Crystal record: TiMoAl4 (P2/m)

The starting structure is that of TiAl2 (Cmmm), with 1/2 of the Ti replaced by Mo in one ordered arrangement.

The geometry is from PBE (Quantum ESPRESSO, 40 Ry cutoff) under symmetry constraints. Values from the machine-learned potential PET-OMat-S follow a separate relaxation.

Computing times, on virtual CPUs of a shared server
Method | k-points | One run
PBE (Quantum ESPRESSO) | 6×9×5 | 2.8 min on 8 CPUs
PET-OMat-S | n/a | under 1 s on 1 CPU
One run is the wall time to compute the 12-atom cell from scratch, at fixed geometry with those k-points, plus any analysis of its bands, orbitals and charges, which differs between methods.

The density of states is a broadened average over interpolated bands, and can be 20% or more from the value at the Fermi level itself.

The crystal is monoclinic (P2/m). Its primitive cell in extended XYZ format, in Å:
12
Lattice="6.409 0 0.0139 0 3.9081 0 -2.4175 0 7.4476" pbc="T T T"
Al -0.606 0 1.874
Al 0 1.954 0
Al 3.765 1.954 1.196
Al 1.431 1.954 2.506
Al 4.597 0 5.588
Al -1.209 1.954 3.724
Al 2.56 1.954 4.955
Al 0.227 1.954 6.266
Ti 3.412 0 3.139
Ti 0.58 0 4.322
Mo 1.701 0 0.542
Mo 2.29 0 6.92

At 0 K, PET-OMat-S finds no imaginary vibration in a supercell of 48 atoms.

Property | Method and value
Formation energy (eV/atom) | PBE gives −0.308, PET-OMat-S gives −0.306
Volume per atom (Å³) | PBE gives 15.56, PET-OMat-S gives 15.55
Bulk modulus (GPa) | PET-OMat-S gives 119
Density of states within 0.4 eV of E_F (states/eV per atom) | PBE gives 0.56

It has no band gap in PBE, and the states at the Fermi level are mainly Mo d and Ti d. The force field EAM disagrees on the bulk modulus, giving 53 GPa.